LiTlCl4 (C2/m)

The starting structure is a calculated one from the Alexandria database (agm003742763).

Structure relaxed by HSE06+D3 in the program VASP. Relaxed separately: r2SCAN+D3(BJ) (our DFT code), the machine-learned potential MACE-MPA-0+D3(BJ) and r2SCAN+D4 (our DFT code).

Computing times, on virtual CPUs of a shared AMD EPYC server
Method | k-points | One run
HSE06+D3 (VASP) | 4×3×4 | not given
r2SCAN+D3(BJ) (our DFT code) | 6×4×6 | 42 s on 1 CPU
r2SCAN+D4 (our DFT code) | 6×4×6 | 17 s on 1 CPU
TASK (VASP) | 6×4×6 | not given
HISS (our DFT code) | 4×3×4 | 38 s on 1 CPU
MACE-MPA-0+D3(BJ) | n/a | under 1 s on 1 CPU
One run is the wall time to compute the 6-atom cell from scratch, at fixed geometry with those k-points, plus any analysis of its bands, orbitals and charges, which differs between methods. Semilocal runs correct the energies, forces and stresses of HSE06+D3 (VASP) and HISS (our DFT code) for a coarse k-mesh, and a single run's time leaves them out.

Spin-orbit coupling is left out of the properties listed below, though the crystal holds Tl. HSE06+D3 (VASP): In tests on layered crystals, this functional mostly had a layer's own lattice within 1%, but put the layers 2 to 3% too far apart. The HSE06+D3 k-mesh is coarse, which can put its gap about 0.05 eV off.

The crystal is monoclinic, C2/m (No. 12), with a = 13.419 Å, b = 3.887 Å, c = 6.370 Å, β = 117.0°. Its sites are Li 2a (0, 0, 0); Cl 4i (0.1227, 0, 0.795), 4i (0.6139, 0, 0.287); Tl 2d (0, 1/2, 1/2). Li has 6 Cl at 2.52 to 2.63 Å; Tl has 6 Cl at 2.46 to 2.68 Å.

At 0 K, rVV10 in our DFT code finds no imaginary vibration at the zone centre.

Property | HSE06+D3 | r2SCAN+D3(BJ) | MACE-MPA-0+D3(BJ) | r2SCAN+D4
Band gap (eV) | 3.43 | 2.47 | n/a | 2.49
Formation energy (eV/atom) | n/a | −1.329 | −1.281 | −1.323
Volume per atom (Å³) | 24.66 | 23.95 | 24.41 | 24.31
Bulk modulus (GPa) | n/a | n/a | 15 | n/a
Harmonic-mean electron mass (m_e) | 0.548 | 0.532 | n/a | 0.543
Shear modulus (GPa) | n/a | n/a | 9 | n/a

In HSE06+D3 the valence edge is mainly Cl p; the conduction edge is mainly Tl s and Cl p. TASK in the program VASP disagrees on the harmonic-mean electron mass, giving 0.799 m_e. rVV10 in our DFT code disagrees on the band gap, giving 1.60 eV.